Trigonal Co3PtPd8Ni4 from first principles

Co3PtPd8Ni4 was derived from CoPd2Ni (R3m; itself made from Pd by substitution) by replacing 25% of the Co by Pt in an ordered pattern. Its cell repeats the parent's along one axis only, so it is a superlattice, whose gap and energy can be far from those of a well-mixed alloy.

We optimised the atoms and lattice with plane-wave PBEsol, keeping the symmetry. For comparison we relaxed it with the machine-learned potential MACE-MPA-0.

Computing times, on virtual CPUs of a shared Intel Xeon (Granite Rapids) server
Method | k-points | One run
PBEsol | 6×6×6 | 2.1 min on 12 CPUs
MACE-MPA-0 | n/a | under 1 s on 1 CPU
One run is the wall time to compute the 16-atom cell from scratch, at fixed geometry with those k-points, plus any analysis of its bands, orbitals and charges, which differs between methods.

In a related crystal, the spin moment per atom still moved on a denser k-mesh. Bulk Co3PtPd8Ni4 was computed with parallel spins. At its relaxed geometry under PBEsol, the lower of two antiparallel starts ends within 15 meV per magnetic atom, so the true order is left open.

The crystal is trigonal, R3m (No. 160, hexagonal axes), with a = 2.660 Å, c = 101.859 Å. Its sites are Pt 3a (0, 0, 0.8131); Co 3a (0, 0, 0.3128), 3a (0, 0, 0.6876), 3a (0, 0, 0.1895); Ni 3a (0, 0, 0.7471), 3a (0, 0, 0.2491), 3a (0, 0, 0.5642), 3a (0, 0, 0.0622); Pd 3a (0, 0, 0.0002), 3a (0, 0, 0.5027), 3a (0, 0, 0.6260), 3a (0, 0, 0.1236), 3a (0, 0, 0.9363), 3a (0, 0, 0.4342), 3a (0, 0, 0.8768), 3a (0, 0, 0.3747).

Property | Method and value
Formation energy (eV/atom) | PBEsol gives 0.057, MACE-MPA-0 gives 0.063
Spin moment per atom (μB) | PBEsol gives 0.68
Volume per atom (Å³) | PBEsol gives 13.00, MACE-MPA-0 gives 13.70
Bulk modulus (GPa) | MACE-MPA-0 gives 179

It has no band gap in PBEsol, and the states at the Fermi level are mainly Ni d, Pd d and Co d.

At 0 K, MACE-MPA-0 finds no imaginary vibration at the zone centre. In PBEsol it is unstable against its elements.